Computed properties of Be2HgZn2Se5 (R3m)

This crystal was modelled from Mg2HgZn2Se5 (R3m; itself made from ZnSe by substitution) by replacing Mg by Be.

Method
r2SCAN: meta-GGA DFT (VASP), gave the structure
HSE06: hybrid DFT (VASP), at the r2SCAN geometry
PBEsol: plane-wave DFT (VASP), relaxed for itself

Computing times, on virtual CPUs of a shared Intel Xeon server
Method | k-points | One run
r2SCAN (VASP) | 7×7×7 | 4 min on 4 CPUs
PBEsol (VASP) | 7×7×7 | 2.7 min on 1 CPU
HSE06 (VASP) | 4×4×4 | 6.9 min on 16 CPUs
One run is the wall time to compute the 10-atom cell from scratch, at fixed geometry with those k-points, plus any analysis of its bands, orbitals and charges, which differs between methods.

Spin-orbit coupling is left out of the properties listed below, though the crystal holds Hg.

Structure
The crystal is trigonal, R3m (No. 160, hexagonal axes), with a = 3.920 Å, c = 48.986 Å. Its sites are Be 3a (0, 0, 0.4058), 3a (0, 0, 0.7983); Zn 3a (0, 0, 0.1951), 3a (0, 0, 0.5963); Se 3a (0, 0, 0.3609), 3a (0, 0, 0.7529), 3a (0, 0, 0.1454), 3a (0, 0, 0.5467), 3a (0, 0, 0.9477); Hg 3a (0, 0, 0.0007). Be has 4 Se at 2.20 to 2.36 Å; Zn has 4 Se at 2.43 Å; Hg has 4 Se at 2.60 to 2.62 Å.

Properties
Property | Method and value
Band gap (eV) | r2SCAN gives 1.05, HSE06 gives 1.55, PBEsol gives 0.61
Formation energy (eV/atom) | r2SCAN gives −0.683, PBEsol gives −0.548
Volume per atom (Å³) | r2SCAN gives 21.73, PBEsol gives 21.36
Harmonic-mean electron mass (m_e) | r2SCAN gives 0.155, PBEsol gives 0.108
Harmonic-mean hole mass (m_e) | r2SCAN gives 0.47, PBEsol gives 0.34

In r2SCAN the gap is direct; the valence edge is mainly Se p. AK13 in the program VASP disagrees on the harmonic-mean electron mass, giving 0.291 m_e.

Stability
At 0 K, the machine-learned potential SevenNet-l3i5 finds no imaginary vibration in a supercell of 40 atoms.